Relaxed structures: BaRh2

In BaRh2, every Rh atom was replaced by Al, Pd or Pt. Each began in the structure of BaRh2, and the atoms and the lattice relaxed within its symmetry.

BaRh2 (Fd-3m), relaxed in PBE (GPAW):
{"group": "Fd-3m", "origin": 2, "cell": {"a": 7.96}, "sites": [["Ba", "8b", 0.125, 0.125, 0.625], ["Rh", "16c", 0, 0, 0]]}

BaRh2 (Fd-3m), relaxed in r2SCAN (GPAW):
{"group": "Fd-3m", "origin": 2, "cell": {"a": 7.917}, "sites": [["Ba", "8b", 0.125, 0.125, 0.625], ["Rh", "16c", 0, 0, 0]]}

BaAl2 (Fd-3m), relaxed in PBEsol (VASP):
{"group": "Fd-3m", "origin": 2, "cell": {"a": 8.394}, "sites": [["Al", "16c", 0, 0, 0], ["Ba", "8b", 0.125, 0.125, 0.625]]}

BaAl2 (Fd-3m), relaxed in PBE (GPAW):
{"group": "Fd-3m", "origin": 2, "cell": {"a": 8.537}, "sites": [["Al", "16c", 0, 0, 0], ["Ba", "8b", 0.125, 0.125, 0.625]]}

BaPd2 (Fd-3m), relaxed in PBE (GPAW):
{"group": "Fd-3m", "origin": 2, "cell": {"a": 8.113}, "sites": [["Ba", "8b", 0.125, 0.125, 0.625], ["Pd", "16c", 0, 0, 0]]}

BaPt2 (Fd-3m), relaxed in PBE (GPAW):
{"group": "Fd-3m", "origin": 2, "cell": {"a": 8.068}, "sites": [["Ba", "8b", 0.125, 0.125, 0.625], ["Pt", "16c", 0, 0, 0]]}

BaPt2 (Fd-3m), relaxed in r2SCAN (GPAW):
{"group": "Fd-3m", "origin": 2, "cell": {"a": 8.029}, "sites": [["Ba", "8b", 0.125, 0.125, 0.625], ["Pt", "16c", 0, 0, 0]]}

BaPd2 (Fd-3m), held on the lattice of BaRh2, relaxed in PBEsol (VASP) (doubtful):
{"group": "Fd-3m", "origin": 2, "cell": {"a": 7.761}, "sites": [["Ba", "8b", 0.125, 0.125, 0.625], ["Pd", "16c", 0, 0, 0]]}

BaPd2 (Fd-3m), held on the lattice of BaRh2, relaxed in PBE (GPAW):
{"group": "Fd-3m", "origin": 2, "cell": {"a": 7.96}, "sites": [["Ba", "8b", 0.125, 0.125, 0.625], ["Pd", "16c", 0, 0, 0]]}
